Relaxed structures: Be2Zn4SSe5

One point defect at a time was put into Be2Zn4SSe5: S vacancy; S-on-Se antisite (site 4 of 5). The perfect cell has 48 atoms. Its lattice was held, and the atoms relaxed.

Be2Zn4SSe5 (P3m1), relaxed in HSE06:
{"group": "P3m1", "cell": {"a": 3.869, "c": 19.031}, "sites": [["Be", "1a", 0, 0, 0.4972], ["Be", "1c", "2/3", "1/3", 0.8275], ["S", "1a", 0, 0, 0.3878], ["Se", "1a", 0, 0, 0.8628], ["Se", "1b", "1/3", "2/3", 0.041], ["Se", "1b", "1/3", "2/3", 0.5333], ["Se", "1c", "2/3", "1/3", 0.2184], ["Se", "1c", "2/3", "1/3", 0.7111], ["Zn", "1a", 0, 0, 0.9918], ["Zn", "1b", "1/3", "2/3", 0.1695], ["Zn", "1b", "1/3", "2/3", 0.6622], ["Zn", "1c", "2/3", "1/3", 0.3474]]}

Be2Zn4SSe5 (P3m1), relaxed in PBEsol:
{"group": "P3m1", "cell": {"a": 3.834, "c": 18.838}, "sites": [["Be", "1a", 0, 0, 0.5026], ["Be", "1c", "2/3", "1/3", 0.1719], ["S", "1a", 0, 0, 0.613], ["Se", "1a", 0, 0, 0.1367], ["Se", "1b", "1/3", "2/3", 0.4667], ["Se", "1b", "1/3", "2/3", 0.9588], ["Se", "1c", "2/3", "1/3", 0.2892], ["Se", "1c", "2/3", "1/3", 0.7818], ["Zn", "1a", 0, 0, 0.0078], ["Zn", "1b", "1/3", "2/3", 0.338], ["Zn", "1b", "1/3", "2/3", 0.8305], ["Zn", "1c", "2/3", "1/3", 0.6529]]}

Be2Zn4SSe5 (P3m1), relaxed in r2SCAN:
{"group": "P3m1", "cell": {"a": 3.858, "c": 18.951}, "sites": [["Be", "1a", 0, 0, 0.503], ["Be", "1c", "2/3", "1/3", 0.1721], ["S", "1a", 0, 0, 0.6132], ["Se", "1a", 0, 0, 0.1363], ["Se", "1b", "1/3", "2/3", 0.4664], ["Se", "1b", "1/3", "2/3", 0.9588], ["Se", "1c", "2/3", "1/3", 0.2893], ["Se", "1c", "2/3", "1/3", 0.782], ["Zn", "1a", 0, 0, 0.0074], ["Zn", "1b", "1/3", "2/3", 0.3378], ["Zn", "1b", "1/3", "2/3", 0.8305], ["Zn", "1c", "2/3", "1/3", 0.6532]]}

Be2Zn4SSe5 (P3m1), relaxed in r2SCAN+rVV10:
{"group": "P3m1", "cell": {"a": 3.842, "c": 18.886}, "sites": [["Be", "1a", 0, 0, 0.4971], ["Be", "1c", "2/3", "1/3", 0.8281], ["S", "1a", 0, 0, 0.3867], ["Se", "1a", 0, 0, 0.8637], ["Se", "1b", "1/3", "2/3", 0.0413], ["Se", "1b", "1/3", "2/3", 0.5335], ["Se", "1c", "2/3", "1/3", 0.218], ["Se", "1c", "2/3", "1/3", 0.7108], ["Zn", "1a", 0, 0, 0.9925], ["Zn", "1b", "1/3", "2/3", 0.1694], ["Zn", "1b", "1/3", "2/3", 0.6621], ["Zn", "1c", "2/3", "1/3", 0.3467]]}

A neutral S vacancy in Be2Zn4SSe5 (P3m1), 48-atom cell, relaxed in HSE06:
47
Lattice="7.7388 0 0 -3.8694 6.702 0 0 0 19.0309" pbc="T T T"
Se -0.005 2.23 0.788
Se 3.842 2.241 0.814
Se -1.935 5.587 0.771
Se 1.935 5.591 0.771
Zn 1.916 5.546 3.227
Zn -1.996 5.624 3.222
Zn 0.007 2.239 3.251
Zn 3.754 2.263 3.292
Se 5.749 1.124 4.101
Se -0.044 4.482 4.139
Se 3.846 4.505 4.23
Se 1.856 1.092 4.294
Zn 5.25 1.423 6.413
Zn 0.139 4.429 6.593
Zn 1.393 0.421 6.771
Zn 3.892 4.877 6.777
S 2.072 3.395 7.317
S -1.906 3.419 7.353
S -0.099 6.676 7.367
Be 2.032 3.369 9.343
Be 3.937 0.021 9.418
Be -1.884 3.296 9.408
Be -3.736 6.653 9.522
Se 0.092 2.184 10.046
Se 3.935 2.227 10.12
Se -1.851 5.551 10.136
Se 2.041 5.607 10.078
Zn 0.057 2.211 12.535
Zn 3.92 2.228 12.573
Zn -1.884 5.571 12.605
Zn 1.998 5.594 12.558
Se 1.983 1.11 13.504
Se 5.858 1.119 13.501
Se 0.065 4.449 13.484
Se 3.912 4.459 13.513
Be 1.967 1.113 15.73
Be 5.84 1.116 15.729
Be 0.038 4.459 15.725
Be 3.902 4.463 15.737
Se -1.905 3.346 16.413
Se 1.963 3.345 16.405
Se -3.84 6.699 16.402
Se 0.032 6.699 16.401
Zn 0.005 0.002 18.868
Zn 3.869 0.013 18.878
Zn 5.791 3.342 18.894
Zn 1.925 3.353 18.872

A neutral S vacancy in Be2Zn4SSe5 (P3m1), 48-atom cell, relaxed in PBEsol:
47
Lattice="7.6681 0 0 -3.834 6.6408 0 0 0 18.8381" pbc="T T T"
Se -0.006 2.211 0.79
Se 3.798 2.226 0.841
Se -1.92 5.541 0.778
Se 1.916 5.543 0.769
Zn 0.008 2.221 3.223
Zn 1.894 5.498 3.196
Zn -1.985 5.591 3.2
Zn 3.701 2.251 3.3
Se 5.694 1.117 4.054
Se -0.052 4.448 4.09
Se 3.807 4.484 4.215
Se 1.82 1.085 4.3
Zn 5.184 1.421 6.342
Zn 0.135 4.393 6.517
Zn 3.859 4.831 6.729
Zn 1.368 0.446 6.765
S 2.047 3.342 7.217
S -1.897 3.404 7.261
S -0.114 6.614 7.277
Be 3.915 0.001 9.33
Be -1.851 3.266 9.321
Be 2.004 3.329 9.252
Be -3.673 6.572 9.274
Se 0.099 2.148 9.922
Se 2.04 5.547 9.949
Se 3.903 2.2 10.012
Se -1.819 5.49 10.025
Zn 0.061 2.181 12.383
Zn 3.888 2.204 12.436
Zn 1.991 5.543 12.402
Zn -1.863 5.515 12.464
Se 0.074 4.403 13.328
Se 1.968 1.096 13.358
Se 5.81 1.105 13.353
Se 3.879 4.416 13.367
Be 1.951 1.101 15.578
Be 5.788 1.104 15.578
Be 0.039 4.416 15.57
Be 3.868 4.42 15.586
Se -3.803 6.637 16.245
Se 0.033 6.637 16.248
Se -1.887 3.314 16.263
Se 1.948 3.312 16.25
Zn 0.004 0.004 18.682
Zn 3.83 0.023 18.701
Zn 1.906 3.324 18.689
Zn 5.73 3.312 18.721

A neutral S vacancy in Be2Zn4SSe5 (P3m1), 48-atom cell, relaxed in r2SCAN:
47
Lattice="7.7158 0 0 -3.8579 6.6821 0 0 0 18.9505" pbc="T T T"
Se -0.005 2.222 0.793
Se 3.831 2.231 0.816
Se -1.928 5.57 0.769
Se 1.93 5.573 0.771
Zn 0.007 2.229 3.241
Zn 1.913 5.521 3.213
Zn -1.988 5.607 3.203
Zn 3.749 2.244 3.278
Se 5.738 1.11 4.08
Se -0.043 4.467 4.111
Se 3.84 4.482 4.192
Se 1.852 1.087 4.27
Zn 5.223 1.422 6.375
Zn 0.143 4.42 6.552
Zn 1.376 0.348 6.702
Zn 3.884 4.872 6.722
S -1.895 3.405 7.3
S 2.078 3.412 7.265
S -0.11 6.66 7.317
Be 2.032 3.369 9.294
Be 3.918 0.028 9.374
Be -1.88 3.287 9.361
Be -3.731 6.64 9.512
Se 0.094 2.185 10.007
Se 2.03 5.598 10.046
Se 3.922 2.226 10.082
Se -1.848 5.537 10.101
Zn 0.058 2.209 12.481
Zn 3.908 2.225 12.52
Zn 1.99 5.582 12.509
Zn -1.879 5.556 12.555
Se 1.977 1.11 13.44
Se 5.841 1.121 13.437
Se 0.064 4.438 13.421
Se 3.899 4.449 13.45
Be 1.961 1.111 15.672
Be 5.824 1.115 15.672
Be 0.037 4.446 15.669
Be 3.89 4.451 15.681
Se 0.032 6.68 16.348
Se -1.9 3.337 16.363
Se 1.957 3.336 16.356
Se -3.828 6.681 16.351
Zn 0.005 0.002 18.802
Zn 3.859 0.012 18.809
Zn 1.919 3.341 18.808
Zn 5.774 3.33 18.83

A neutral S vacancy in Be2Zn4SSe5 (P3m1), 48-atom cell, relaxed in r2SCAN+rVV10:
47
Lattice="7.6842 0 0 -3.8421 6.6547 0 0 0 18.8856" pbc="T T T"
Se -0.005 2.213 0.793
Se 3.812 2.226 0.834
Se -1.921 5.55 0.776
Se 1.923 5.552 0.772
Zn 0.008 2.224 3.228
Zn 1.905 5.503 3.202
Zn -1.984 5.594 3.201
Zn 3.726 2.246 3.291
Se 5.715 1.11 4.067
Se -0.046 4.453 4.096
Se 3.821 4.479 4.206
Se 1.837 1.087 4.282
Zn 5.202 1.418 6.356
Zn 0.138 4.397 6.527
Zn 1.367 0.428 6.731
Zn 3.867 4.866 6.723
S 2.06 3.362 7.231
S -1.897 3.403 7.273
S -0.112 6.628 7.289
Be 3.911 0.011 9.345
Be -1.865 3.274 9.334
Be 2.013 3.34 9.264
Be -3.701 6.598 9.376
Se 0.094 2.164 9.96
Se 3.908 2.209 10.044
Se 2.031 5.564 9.991
Se -1.834 5.507 10.06
Zn 0.058 2.191 12.424
Zn 1.987 5.555 12.446
Zn 3.894 2.211 12.471
Zn -1.871 5.53 12.503
Se 1.97 1.101 13.392
Se 5.819 1.11 13.387
Se 0.068 4.415 13.367
Se 3.884 4.427 13.402
Be 1.954 1.104 15.619
Be 5.8 1.107 15.618
Be 0.038 4.426 15.614
Be 3.875 4.43 15.627
Se -1.892 3.321 16.31
Se 1.951 3.32 16.301
Se -3.812 6.652 16.295
Se 0.033 6.651 16.296
Zn 0.006 0.002 18.735
Zn 3.842 0.018 18.749
Zn 1.912 3.328 18.743
Zn 5.746 3.317 18.769

A neutral S-on-Se antisite (site 4 of 5) in Be2Zn4SSe5 (P3m1), 48-atom cell, relaxed in HSE06:
{"group": "P3m1", "cell": {"a": 7.739, "c": 19.031}, "sites": [["Be", "1a", 0, 0, 0.8221], ["Be", "1c", "2/3", "1/3", 0.4991], ["Be", "3d", 0.0007, 0.5004, 0.827], ["Be", "3d", 0.1664, 0.3328, 0.4978], ["S", "1a", 0, 0, 0.7114], ["S", "1c", "2/3", "1/3", 0.3893], ["S", "3d", 0.1665, 0.3331, 0.3883], ["Se", "1a", 0, 0, 0.2184], ["Se", "1b", "1/3", "2/3", 0.0397], ["Se", "1b", "1/3", "2/3", 0.5336], ["Se", "1c", "2/3", "1/3", 0.8624], ["Se", "3d", 0.0002, 0.5001, 0.2185], ["Se", "3d", 0.166, 0.332, 0.8613], ["Se", "3d", 0.3316, 0.1658, 0.5349], ["Se", "3d", 0.3332, 0.1666, 0.0406], ["Se", "3d", 0.5003, 0.0007, 0.7108], ["Zn", "1a", 0, 0, 0.3475], ["Zn", "1b", "1/3", "2/3", 0.1687], ["Zn", "1b", "1/3", "2/3", 0.6625], ["Zn", "1c", "2/3", "1/3", 0.9914], ["Zn", "3d", 0.1662, 0.3323, 0.9907], ["Zn", "3d", 0.3237, 0.1619, 0.6644], ["Zn", "3d", 0.3334, 0.1667, 0.1693], ["Zn", "3d", 0.5001, 0.0003, 0.3478]]}

A neutral S-on-Se antisite (site 4 of 5) in Be2Zn4SSe5 (P3m1), 48-atom cell, relaxed in PBEsol:
{"group": "P3m1", "cell": {"a": 7.668, "c": 18.838}, "sites": [["Be", "1a", 0, 0, 0.8226], ["Be", "1c", "2/3", "1/3", 0.4994], ["Be", "3d", 0.0007, 0.5003, 0.8276], ["Be", "3d", 0.1664, 0.3329, 0.4979], ["S", "1a", 0, 0, 0.7109], ["S", "1c", "2/3", "1/3", 0.3885], ["S", "3d", 0.1666, 0.3331, 0.3874], ["Se", "1a", 0, 0, 0.2182], ["Se", "1b", "1/3", "2/3", 0.0398], ["Se", "1b", "1/3", "2/3", 0.5335], ["Se", "1c", "2/3", "1/3", 0.8629], ["Se", "3d", 0.0002, 0.5001, 0.2183], ["Se", "3d", 0.1659, 0.3318, 0.8618], ["Se", "3d", 0.3316, 0.1658, 0.5349], ["Se", "3d", 0.3332, 0.1666, 0.0408], ["Se", "3d", 0.5004, 0.0008, 0.7105], ["Zn", "1a", 0, 0, 0.3472], ["Zn", "1b", "1/3", "2/3", 0.1687], ["Zn", "1b", "1/3", "2/3", 0.6623], ["Zn", "1c", "2/3", "1/3", 0.9918], ["Zn", "3d", 0.1661, 0.3322, 0.9911], ["Zn", "3d", 0.3231, 0.1616, 0.6642], ["Zn", "3d", 0.3334, 0.1667, 0.1693], ["Zn", "3d", 0.5002, 0.0003, 0.3475]]}

A neutral S-on-Se antisite (site 4 of 5) in Be2Zn4SSe5 (P3m1), 48-atom cell, relaxed in r2SCAN:
{"group": "P3m1", "cell": {"a": 7.716, "c": 18.951}, "sites": [["Be", "1a", 0, 0, 0.499], ["Be", "1b", "1/3", "2/3", 0.8226], ["Be", "3d", 0.0005, 0.5002, 0.4975], ["Be", "3d", 0.334, 0.167, 0.8274], ["S", "1a", 0, 0, 0.3883], ["S", "1b", "1/3", "2/3", 0.711], ["S", "3d", 0.0002, 0.5001, 0.3872], ["Se", "1a", 0, 0, 0.8634], ["Se", "1b", "1/3", "2/3", 0.218], ["Se", "1c", "2/3", "1/3", 0.04], ["Se", "1c", "2/3", "1/3", 0.5338], ["Se", "3d", 0.0014, 0.5007, 0.8622], ["Se", "3d", 0.1667, 0.3335, 0.0409], ["Se", "3d", 0.1675, 0.3351, 0.5351], ["Se", "3d", 0.3326, 0.1663, 0.7104], ["Se", "3d", 0.3335, 0.1668, 0.218], ["Zn", "1a", 0, 0, 0.9922], ["Zn", "1b", "1/3", "2/3", 0.3469], ["Zn", "1c", "2/3", "1/3", 0.1688], ["Zn", "1c", "2/3", "1/3", 0.6625], ["Zn", "3d", 0.001, 0.5005, 0.9914], ["Zn", "3d", 0.1666, 0.3333, 0.1694], ["Zn", "3d", 0.1716, 0.3432, 0.6644], ["Zn", "3d", 0.333, 0.1665, 0.3472]]}

A neutral S-on-Se antisite (site 4 of 5) in Be2Zn4SSe5 (P3m1), 48-atom cell, relaxed in r2SCAN+rVV10:
{"group": "P3m1", "cell": {"a": 7.684, "c": 18.886}, "sites": [["Be", "1a", 0, 0, 0.4991], ["Be", "1b", "1/3", "2/3", 0.8227], ["Be", "3d", 0.0005, 0.5002, 0.4976], ["Be", "3d", 0.334, 0.167, 0.8276], ["S", "1a", 0, 0, 0.3882], ["S", "1b", "1/3", "2/3", 0.711], ["S", "3d", 0.0002, 0.5001, 0.3871], ["Se", "1a", 0, 0, 0.8634], ["Se", "1b", "1/3", "2/3", 0.218], ["Se", "1c", "2/3", "1/3", 0.04], ["Se", "1c", "2/3", "1/3", 0.5338], ["Se", "3d", 0.0014, 0.5007, 0.8623], ["Se", "3d", 0.1667, 0.3335, 0.041], ["Se", "3d", 0.1675, 0.3351, 0.5351], ["Se", "3d", 0.3326, 0.1663, 0.7104], ["Se", "3d", 0.3335, 0.1668, 0.2181], ["Zn", "1a", 0, 0, 0.9921], ["Zn", "1b", "1/3", "2/3", 0.3468], ["Zn", "1c", "2/3", "1/3", 0.1687], ["Zn", "1c", "2/3", "1/3", 0.6624], ["Zn", "3d", 0.0011, 0.5005, 0.9914], ["Zn", "3d", 0.1666, 0.3333, 0.1693], ["Zn", "3d", 0.1717, 0.3433, 0.6643], ["Zn", "3d", 0.333, 0.1665, 0.3471]]}
